Relaxed structures: La4CuZn

In La4CuZn, every Zn atom was replaced by Al, Ga or In. Each began in the structure of La4CuZn, and the atoms and the lattice relaxed within its symmetry.

La4CuZn (P4/mmm), relaxed in PBEsol (our DFT code):
{"group": "P4/mmm", "cell": {"a": 3.71, "c": 11.627}, "sites": [["Cu", "1a", 0, 0, 0], ["La", "2g", 0, 0, 0.3493], ["La", "2h", 0.5, 0.5, 0.1425], ["Zn", "1d", 0.5, 0.5, 0.5]]}

La4CuZn (P4/mmm), relaxed in BEEF-vdW (VASP):
{"group": "P4/mmm", "cell": {"a": 3.8, "c": 12.459}, "sites": [["Cu", "1a", 0, 0, 0], ["La", "2g", 0, 0, 0.3539], ["La", "2h", 0.5, 0.5, 0.1388], ["Zn", "1d", 0.5, 0.5, 0.5]]}

La4CuZn (P4/mmm), relaxed in HSE03 (our DFT code):
{"group": "P4/mmm", "cell": {"a": 3.811, "c": 12.681}, "sites": [["Cu", "1a", 0, 0, 0], ["La", "2g", 0, 0, 0.3603], ["La", "2h", 0.5, 0.5, 0.131], ["Zn", "1d", 0.5, 0.5, 0.5]]}

La4CuAl (P4/mmm), unstable to distortion according to a learned potential, relaxed in BEEF-vdW (VASP):
{"group": "P4/mmm", "cell": {"a": 3.837, "c": 12.217}, "sites": [["Al", "1d", 0.5, 0.5, 0.5], ["Cu", "1a", 0, 0, 0], ["La", "2g", 0, 0, 0.3536], ["La", "2h", 0.5, 0.5, 0.1409]]}

La4CuGa (P4/mmm), relaxed in BEEF-vdW (VASP):
{"group": "P4/mmm", "cell": {"a": 3.831, "c": 12.258}, "sites": [["Cu", "1a", 0, 0, 0], ["Ga", "1d", 0.5, 0.5, 0.5], ["La", "2g", 0, 0, 0.3566], ["La", "2h", 0.5, 0.5, 0.1407]]}

La4CuGa (P4/mmm), relaxed in HSE03 (our DFT code) (doubtful: it relaxed to a cell whose proportions differ from the given one's by over 8%):
{"group": "P4/mmm", "cell": {"a": 3.772, "c": 13.012}, "sites": [["Cu", "1a", 0, 0, 0], ["Ga", "1d", 0.5, 0.5, 0.5], ["La", "2g", 0, 0, 0.3602], ["La", "2h", 0.5, 0.5, 0.1314]]}

La4CuIn (P4/mmm), relaxed in BEEF-vdW (VASP):
{"group": "P4/mmm", "cell": {"a": 3.809, "c": 13.144}, "sites": [["Cu", "1a", 0, 0, 0], ["In", "1d", 0.5, 0.5, 0.5], ["La", "2g", 0, 0, 0.3391], ["La", "2h", 0.5, 0.5, 0.1324]]}

La4CuIn (P4/mmm), relaxed in HSE03 (our DFT code) (doubtful: it relaxed to a cell whose proportions differ from the given one's by over 8%):
{"group": "P4/mmm", "cell": {"a": 3.758, "c": 13.763}, "sites": [["Cu", "1a", 0, 0, 0], ["In", "1d", 0.5, 0.5, 0.5], ["La", "2g", 0, 0, 0.3454], ["La", "2h", 0.5, 0.5, 0.1208]]}

La4CuIn (P4/mmm), relaxed in HSE06 (our DFT code) (doubtful: it relaxed to a cell whose proportions differ from the given one's by over 8%):
{"group": "P4/mmm", "cell": {"a": 3.76, "c": 13.783}, "sites": [["Cu", "1a", 0, 0, 0], ["In", "1d", 0.5, 0.5, 0.5], ["La", "2g", 0, 0, 0.3462], ["La", "2h", 0.5, 0.5, 0.1194]]}
